Tetragonal Y5Bi4S from first principles

The starting structure is a calculated one from the Alexandria database (agm003659417).

How was it computed?
We optimised the atoms and lattice with plane-wave r2SCAN in our DFT code, keeping the symmetry. For comparison we relaxed it with PBEsol (our DFT code) and the machine-learned potential PET-OMat-S.

Computing times, on virtual CPUs of a shared AMD EPYC server
Method | k-points | One run
r2SCAN (our DFT code) | 6×6×6 | 88 s on 1 CPU
r2SCAN (VASP) | 6×6×6 | not given
PBEsol (our DFT code) | 6×6×6 | 48 s on 1 CPU
r2SCAN+SOC (our DFT code) | 6×6×6 | 95 s on 2 CPUs
HSE06 (our DFT code) | 6×6×6 | 84 s on 12 CPUs
HSEsol (our DFT code) | 6×6×6 | 94 s on 12 CPUs
PET-OMat-S | n/a | under 1 s on 1 CPU
One run is the wall time to compute the 10-atom cell from scratch, at fixed geometry with those k-points, plus any analysis of its bands, orbitals and charges, which differs between methods.

The formation energy's elemental references include the S8 molecule. The density of states is a broadened average over interpolated bands, and can be 20% or more from the value at the Fermi level itself.

Where are the atoms?
data_Y5Bi4S
_symmetry_space_group_name_H-M 'I4/m'
_symmetry_Int_Tables_number 87
_cell_length_a 9.746
_cell_length_b 9.746
_cell_length_c 6.217
_cell_angle_alpha 90
_cell_angle_beta 90
_cell_angle_gamma 90
loop_
_atom_site_label
_atom_site_fract_x
_atom_site_fract_y
_atom_site_fract_z
S1 0 0 0.5
Y1 0 0 0
Y2 0.2161 0.4018 0
Bi1 0.3022 0.0939 0

What does the calculation predict?
Property | Method and value
Formation energy (eV/atom) | r2SCAN gives −1.323, PBEsol gives −1.148, PET-OMat-S gives −1.059
Volume per atom (Å³) | r2SCAN gives 29.53, PBEsol gives 28.35, PET-OMat-S gives 29.70
Bulk modulus (GPa) | PBEsol gives 64, PET-OMat-S gives 57
Density of states at E_F (states/eV per atom) | r2SCAN gives 0.24, PBEsol gives 0.26
Shear modulus (GPa) | PBEsol gives 37, PET-OMat-S gives 31
Debye temperature from elasticity (K) | PBEsol gives 237, PET-OMat-S gives 221

It has no band gap in r2SCAN, and the states at the Fermi level are mainly Y d. It has none in HSE06 or HSEsol either.

What is known of its stability?
At 0 K, PBEsol finds no imaginary vibration at the zone centre, though PET-OMat-S finds it unstable, with imaginary vibration at the zone centre (down to 26i cm⁻¹).